Ti2PdCoZn2In2 (P-4m2)

Ti2PdCoZn2In2 was derived from Zr2PdNiCu2In2 (P-4m2) by replacing Cu by Zn, then replacing Zr by Ti, then replacing Ni by Co.

We optimised the atoms and lattice with plane-wave r2SCAN, keeping the symmetry. For comparison we relaxed it with the hybrid HSE06 and the machine-learned potential PET-OMat-S.

Computing times, on virtual CPUs of a shared AMD EPYC server
Method | k-points | One run
r2SCAN | 8×8×6 | 82 s on 1 CPU
r2SCAN+rVV10 | 8×8×6 | 55 s on 1 CPU
HSE06 | 7×7×5 | 68 s on 4 CPUs
PET-OMat-S | n/a | 1.2 s on 1 CPU
One run is the wall time to compute the 8-atom cell from scratch, at fixed geometry with those k-points, plus any analysis of its bands, orbitals and charges, which differs between methods.

The properties listed below are for a state with no moment on Co. HSE06 tends to make a metal's bands too wide and its moments too large, so a GGA is often nearer to measurement. The density of states is a broadened average over interpolated bands, and can be 20% or more from the value at the Fermi level itself.

The crystal is tetragonal, P-4m2 (No. 115), with a = 4.403 Å, c = 6.412 Å. Its sites are Co 1a (0, 0, 0); Zn 1b (1/2, 1/2, 0), 1d (0, 0, 1/2); Ti 2g (0, 1/2, 0.235); Pd 1c (1/2, 1/2, 1/2); In 2g (1/2, 0, 0.244).

Property | Method and value
Formation energy (eV/atom) | r2SCAN gives −0.250, HSE06 gives −0.204, PET-OMat-S gives −0.239
Volume per atom (Å³) | r2SCAN gives 15.54, HSE06 gives 15.55, PET-OMat-S gives 15.98
Bulk modulus (GPa) | PET-OMat-S gives 120
Density of states at E_F (states/eV per atom) | r2SCAN gives 0.34, HSE06 gives 0.25
Highest phonon at Γ (cm⁻¹) | r2SCAN gives 269, PET-OMat-S gives 258

It has no band gap in r2SCAN, and the states at the Fermi level are mainly Ti d and Co d. It has none in HSE06 either.

At 0 K, r2SCAN finds a vibration that is very soft or unstable.